Relaxed structures: Y2CrPt3Si4

One point defect at a time was put into Y2CrPt3Si4: Y-on-Pt antisite (4-fold site); H interstitial. The perfect cell has 30 atoms. Its lattice was held, and the atoms relaxed.

A neutral Y-on-Pt antisite (4-fold site) in Y2CrPt3Si4 (P-4m2), 30-atom cell, spin-polarized, relaxed in r2SCAN:
{"group": "C222", "cell": {"a": 5.769, "b": 17.306, "c": 10.252}, "sites": [["Cr", "2a", 0, 0, 0], ["Cr", "4g", 0, 0.3327, 0], ["Pt", "4g", 0, 0.1639, 0], ["Pt", "4k", 0.25, 0.25, 0.3694], ["Pt", "8l", 0.2483, 0.0856, 0.617], ["Si", "2c", 0, 0.5, 0.5], ["Si", "2d", 0, 0, 0.5], ["Si", "4h", 0, 0.1713, 0.5], ["Si", "4h", 0, 0.3294, 0.5], ["Si", "4k", 0.25, 0.25, 0.1358], ["Si", "8l", 0.2296, 0.0893, 0.8472], ["Y", "2b", 0, 0.5, 0], ["Y", "4k", 0.25, 0.25, 0.7501], ["Y", "8l", 0.2476, 0.4154, 0.2663]]}

A neutral Y-on-Pt antisite (4-fold site) in Y2CrPt3Si4 (P-4m2), 30-atom cell, spin-polarized, relaxed in PBEsol:
{"group": "C222", "cell": {"a": 5.753, "b": 17.26, "c": 10.073}, "sites": [["Cr", "2a", 0, 0, 0], ["Cr", "4g", 0, 0.3336, 0], ["Pt", "4g", 0, 0.1659, 0], ["Pt", "4k", 0.25, 0.25, 0.3704], ["Pt", "8l", 0.2491, 0.0847, 0.6191], ["Si", "2c", 0, 0.5, 0.5], ["Si", "2d", 0, 0, 0.5], ["Si", "4h", 0, 0.1699, 0.5], ["Si", "4h", 0, 0.3303, 0.5], ["Si", "4k", 0.25, 0.25, 0.1334], ["Si", "8l", 0.2283, 0.0901, 0.8517], ["Y", "2b", 0, 0.5, 0], ["Y", "4k", 0.25, 0.25, 0.7482], ["Y", "8l", 0.2483, 0.4148, 0.2643]]}

A neutral H interstitial in Y2CrPt3Si4 (P-4m2), 30-atom cell, spin-polarized, relaxed in r2SCAN:
31
Lattice="4.0792 4.0792 0 -8.1583 4.0792 0 0 0 10.2516" pbc="T T T"
Pt -2 2.077 0.013
Pt 2.08 2.085 0.019
Pt -1.998 6.172 0.013
Si -6.023 4.126 1.41
Si -1.999 4.124 1.437
Si 2.025 4.123 1.41
H 0.041 0.045 1.656
Y -4.039 2.085 2.579
Y 0.042 2.105 2.57
Y -4.039 6.143 2.57
Pt -6.076 4.125 3.825
Pt 2.079 4.123 3.825
Pt -1.999 4.124 3.858
Si 0.041 0.045 5.117
Si -1.996 2.072 5.13
Si 2.08 2.085 5.129
Si -4.047 4.129 5.132
Si 0.049 4.12 5.132
Si -2.002 6.176 5.13
Pt -4.039 2.085 6.414
Pt 0.041 2.077 6.42
Pt -4.039 6.171 6.42
Y -6.084 4.13 7.705
Y -1.999 4.124 7.667
Y 2.087 4.118 7.705
Si -4.039 2.085 8.831
Si 0.041 2.073 8.836
Si -4.039 6.175 8.836
Cr 0.041 0.045 10.243
Cr -4.006 4.122 10.239
Cr 0.008 4.127 10.239

A neutral H interstitial in Y2CrPt3Si4 (P-4m2), 30-atom cell, spin-polarized, relaxed in PBEsol:
31
Lattice="4.0682 4.0682 0 -8.1364 4.0682 0 0 0 10.0726" pbc="T T T"
Cr 0.041 0.045 0.008
Pt -2 2.08 0.009
Pt 2.075 2.079 0.015
Pt -1.987 6.146 0.009
Si -6.018 4.111 1.346
Si 2.031 4.115 1.346
Si -1.994 4.113 1.371
H 0.041 0.045 1.65
Y -4.028 2.079 2.532
Y 0.043 2.102 2.521
Y -4.03 6.124 2.521
Pt -6.058 4.112 3.749
Pt 2.071 4.114 3.749
Pt -1.994 4.113 3.773
Si 0.041 0.045 5.027
Si -1.991 2.069 5.04
Si 2.075 2.079 5.039
Si -4.032 4.117 5.043
Si 0.045 4.109 5.043
Si -1.996 6.157 5.04
Pt -4.028 2.079 6.315
Pt 0.04 2.073 6.32
Pt -4.027 6.153 6.32
Y -1.994 4.113 7.534
Y -6.067 4.119 7.565
Y 2.079 4.107 7.565
Si -4.028 2.079 8.713
Si 0.039 2.051 8.722
Si -4.026 6.175 8.722
Cr -4 4.114 10.058
Cr 0.013 4.112 10.058
